Relaxed structures: CuC2N3

Biaxial strain was applied to CuC2N3 in the (001) plane. Positive strain is tensile. The atoms and the rest of the lattice relaxed, so that the only stress is the imposed one.

CuC2N3 (Pnma), relaxed in PBEsol (Quantum ESPRESSO):
{"group": "Pnma", "cell": {"a": 15.054, "b": 3.513, "c": 6.326}, "sites": [["C", "4c", 0.094, 0.75, 0.6263], ["C", "4c", 0.2411, 0.75, 0.5161], ["Cu", "4c", 0.0669, 0.25, 0.1055], ["N", "4c", 0.0311, 0.75, 0.7371], ["N", "4c", 0.1568, 0.75, 0.4907], ["N", "4c", 0.1805, 0.25, 0.0173]]}

CuC2N3 (Pnma), relaxed in HSE06 (VASP) (doubtful: it relaxed to a cell whose proportions differ from the given one's by over 8%):
{"group": "Pnma", "cell": {"a": 15.724, "b": 4.032, "c": 6.635}, "sites": [["C", "4c", 0.0805, 0.75, 0.6476], ["C", "4c", 0.2243, 0.75, 0.5725], ["Cu", "4c", 0.0913, 0.25, 0.1666], ["N", "4c", 0.0167, 0.75, 0.7367], ["N", "4c", 0.145, 0.75, 0.5303], ["N", "4c", 0.202, 0.25, 0.0891]]}

CuC2N3 (Pnma), -2% biaxial strain in the (001) plane, relaxed in r2SCAN (VASP):
{"group": "Pnma", "cell": {"a": 15.052, "b": 3.409, "c": 6.243}, "sites": [["C", "4c", 0.0882, 0.75, 0.6224], ["C", "4c", 0.2337, 0.75, 0.5099], ["Cu", "4c", 0.075, 0.25, 0.1103], ["N", "4c", 0.0265, 0.75, 0.7366], ["N", "4c", 0.1494, 0.75, 0.4801], ["N", "4c", 0.1885, 0.25, 0.0115]]}

CuC2N3 (Pnma), -2% biaxial strain in the (001) plane, relaxed in PBEsol (Quantum ESPRESSO):
{"group": "Pnma", "cell": {"a": 14.757, "b": 3.443, "c": 6.471}, "sites": [["C", "4c", 0.093, 0.75, 0.616], ["C", "4c", 0.2412, 0.75, 0.503], ["Cu", "4c", 0.0647, 0.25, 0.1023], ["N", "4c", 0.0309, 0.75, 0.7302], ["N", "4c", 0.1551, 0.75, 0.4782], ["N", "4c", 0.1789, 0.25, 0.0057]]}

CuC2N3 (Pnma), -2% biaxial strain in the (001) plane, relaxed in HSE06 (VASP) (doubtful: it relaxed to a cell whose proportions differ from the given one's by over 8%):
{"group": "Pnma", "cell": {"a": 15.284, "b": 3.976, "c": 6.758}, "sites": [["C", "4c", 0.0846, 0.75, 0.6309], ["C", "4c", 0.2293, 0.75, 0.5416], ["Cu", "4c", 0.0835, 0.25, 0.1495], ["N", "4c", 0.0225, 0.75, 0.7307], ["N", "4c", 0.1472, 0.75, 0.505], ["N", "4c", 0.1947, 0.25, 0.0558]]}

CuC2N3 (Pnma), -1% biaxial strain in the (001) plane, relaxed in r2SCAN (VASP):
{"group": "Pnma", "cell": {"a": 15.205, "b": 3.444, "c": 6.16}, "sites": [["C", "4c", 0.0868, 0.75, 0.6285], ["C", "4c", 0.2316, 0.75, 0.5172], ["Cu", "4c", 0.0785, 0.25, 0.1143], ["N", "4c", 0.0247, 0.75, 0.741], ["N", "4c", 0.1483, 0.75, 0.4867], ["N", "4c", 0.1912, 0.25, 0.0178]]}

CuC2N3 (Pnma), -1% biaxial strain in the (001) plane, relaxed in PBEsol (Quantum ESPRESSO):
{"group": "Pnma", "cell": {"a": 14.907, "b": 3.478, "c": 6.391}, "sites": [["C", "4c", 0.0936, 0.75, 0.6209], ["C", "4c", 0.2413, 0.75, 0.5092], ["Cu", "4c", 0.0657, 0.25, 0.1037], ["N", "4c", 0.0311, 0.75, 0.7337], ["N", "4c", 0.1561, 0.75, 0.4841], ["N", "4c", 0.1796, 0.25, 0.0112]]}

CuC2N3 (Pnma), -1% biaxial strain in the (001) plane, relaxed in HSE06 (VASP) (doubtful: it relaxed to a cell whose proportions differ from the given one's by over 8%):
{"group": "Pnma", "cell": {"a": 15.44, "b": 4.016, "c": 6.695}, "sites": [["C", "4c", 0.0838, 0.75, 0.6373], ["C", "4c", 0.228, 0.75, 0.5511], ["Cu", "4c", 0.0855, 0.25, 0.1527], ["N", "4c", 0.0213, 0.75, 0.7347], ["N", "4c", 0.1468, 0.75, 0.5132], ["N", "4c", 0.1968, 0.25, 0.0652]]}

CuC2N3 (Pnma), +1% biaxial strain in the (001) plane, relaxed in r2SCAN (VASP):
{"group": "Pnma", "cell": {"a": 15.512, "b": 3.513, "c": 6.026}, "sites": [["C", "4c", 0.0845, 0.75, 0.64], ["C", "4c", 0.2286, 0.75, 0.5359], ["Cu", "4c", 0.0844, 0.25, 0.1269], ["N", "4c", 0.0212, 0.75, 0.7464], ["N", "4c", 0.1471, 0.75, 0.5019], ["N", "4c", 0.1958, 0.25, 0.0368]]}

CuC2N3 (Pnma), +1% biaxial strain in the (001) plane, relaxed in PBEsol (Quantum ESPRESSO):
{"group": "Pnma", "cell": {"a": 15.208, "b": 3.548, "c": 6.271}, "sites": [["C", "4c", 0.0948, 0.75, 0.6323], ["C", "4c", 0.2414, 0.75, 0.5247], ["Cu", "4c", 0.0679, 0.25, 0.1089], ["N", "4c", 0.0315, 0.75, 0.7407], ["N", "4c", 0.1581, 0.75, 0.4987], ["N", "4c", 0.181, 0.25, 0.0254]]}

CuC2N3 (Pnma), +1% biaxial strain in the (001) plane, relaxed in HSE06 (VASP) (doubtful: it relaxed to a cell whose proportions differ from the given one's by over 8%):
{"group": "Pnma", "cell": {"a": 15.752, "b": 4.097, "c": 6.661}, "sites": [["C", "4c", 0.0808, 0.75, 0.6478], ["C", "4c", 0.2245, 0.75, 0.5761], ["Cu", "4c", 0.0914, 0.25, 0.1712], ["N", "4c", 0.0168, 0.75, 0.7353], ["N", "4c", 0.1455, 0.75, 0.5321], ["N", "4c", 0.202, 0.25, 0.0947]]}

CuC2N3 (Pnma), +2% biaxial strain in the (001) plane, relaxed in r2SCAN (VASP):
{"group": "Pnma", "cell": {"a": 15.666, "b": 3.548, "c": 5.981}, "sites": [["C", "4c", 0.0827, 0.75, 0.6463], ["C", "4c", 0.2264, 0.75, 0.5479], ["Cu", "4c", 0.088, 0.25, 0.1365], ["N", "4c", 0.0186, 0.75, 0.7478], ["N", "4c", 0.1459, 0.75, 0.5112], ["N", "4c", 0.1987, 0.25, 0.0496]]}

CuC2N3 (Pnma), +2% biaxial strain in the (001) plane, relaxed in PBEsol (Quantum ESPRESSO):
{"group": "Pnma", "cell": {"a": 15.359, "b": 3.583, "c": 6.214}, "sites": [["C", "4c", 0.0949, 0.75, 0.6384], ["C", "4c", 0.241, 0.75, 0.534], ["Cu", "4c", 0.0698, 0.25, 0.1149], ["N", "4c", 0.031, 0.75, 0.7438], ["N", "4c", 0.1586, 0.75, 0.5069], ["N", "4c", 0.1821, 0.25, 0.0347]]}

CuC2N3 (Pnma), +2% biaxial strain in the (001) plane, relaxed in HSE06 (VASP) (doubtful: it relaxed to a cell whose proportions differ from the given one's by over 8%):
{"group": "Pnma", "cell": {"a": 15.908, "b": 4.138, "c": 6.664}, "sites": [["C", "4c", 0.0796, 0.75, 0.6537], ["C", "4c", 0.2232, 0.75, 0.5895], ["Cu", "4c", 0.0937, 0.25, 0.1796], ["N", "4c", 0.0148, 0.75, 0.7354], ["N", "4c", 0.1453, 0.75, 0.5432], ["N", "4c", 0.2041, 0.25, 0.1097]]}

CuC2N3 (Pnma), +2% biaxial strain in the (001) plane, other dimensions held, relaxed in r2SCAN (VASP):
{"group": "Pnma", "cell": {"a": 15.666, "b": 3.548, "c": 6.107}, "sites": [["C", "4c", 0.0836, 0.75, 0.6479], ["C", "4c", 0.2274, 0.75, 0.5522], ["Cu", "4c", 0.087, 0.25, 0.1392], ["N", "4c", 0.0194, 0.75, 0.747], ["N", "4c", 0.147, 0.75, 0.516], ["N", "4c", 0.1976, 0.25, 0.0548]]}

CuC2N3 (Pnma), +2% biaxial strain in the (001) plane, other dimensions held, relaxed in PBEsol (Quantum ESPRESSO):
{"group": "Pnma", "cell": {"a": 15.359, "b": 3.583, "c": 6.321}, "sites": [["C", "4c", 0.0895, 0.75, 0.6391], ["C", "4c", 0.2355, 0.75, 0.5376], ["Cu", "4c", 0.0767, 0.25, 0.1257], ["N", "4c", 0.0257, 0.75, 0.7428], ["N", "4c", 0.1531, 0.75, 0.5091], ["N", "4c", 0.1877, 0.25, 0.0399]]}
